Computed properties of Na2ZnSiSe4 (P-3m1)

This crystal was derived from Ag2ZnSiO4 (P-3m1; itself made from CuGaO2 by substitution) by replacing O by Se, then replacing Ag by Na.

The geometry is from PBE+D3(BJ) (VASP, 500 eV cutoff) under symmetry constraints.

Computing times, on virtual CPUs of a shared server
Method | k-points | One run
PBE+D3(BJ) (VASP) | 12×12×3 | 3.5 min on 1 CPU
One run is the wall time to compute the 8-atom cell from scratch, at fixed geometry with those k-points, plus any analysis of its bands, orbitals and charges, which differs between methods.

A machine-learned potential finds that this structure, once disturbed, distorts and gains at least 245 meV per atom. The density of states is a broadened average over interpolated bands, and can be 20% or more from the value at the Fermi level itself.

Formation energy (eV/atom): PBE+D3(BJ) gives −0.345
Volume per atom (Å³): PBE+D3(BJ) gives 24.15
Density of states at E_F (states/eV per atom): PBE+D3(BJ) gives 0.46

It has no band gap in PBE+D3(BJ), and the states at the Fermi level are mainly Se p. With 15×15×4 k-points in place of 12×12×3, PBE+D3(BJ) gives a density of states at E_F of 0.42 states/eV per atom.

The crystal is trigonal (P-3m1). Its primitive cell in fractional coordinates:
a, b, c = 3.673, 3.673, 16.541 Å; α, β, γ = 90°, 90°, 120°
Se 0.3333 0.6667 0.4153
Se 0.6667 0.3333 0.9101
Se 0.3333 0.6667 0.0899
Se 0.6667 0.3333 0.5847
Si 0 0 0.5
Zn 0 0 0
Na 0.6667 0.3333 0.7506
Na 0.3333 0.6667 0.2494